Relaxed structures: Mn2NiO3

In Mn2NiO3, every Mn atom was replaced by Cr or Zn. Each began in the structure of Mn2NiO3, and the atoms and the lattice relaxed within its symmetry.

Zn2NiO3 (P-3m1), held on the lattice of Mn2NiO3, spin-polarized, relaxed in PBE:
{"group": "P-3m1", "cell": {"a": 3.121, "c": 7.293}, "sites": [["Ni", "1b", 0, 0, 0.5], ["O", "1a", 0, 0, 0], ["O", "2d", "1/3", "2/3", 0.661], ["Zn", "2d", "1/3", "2/3", 0.1703]]}
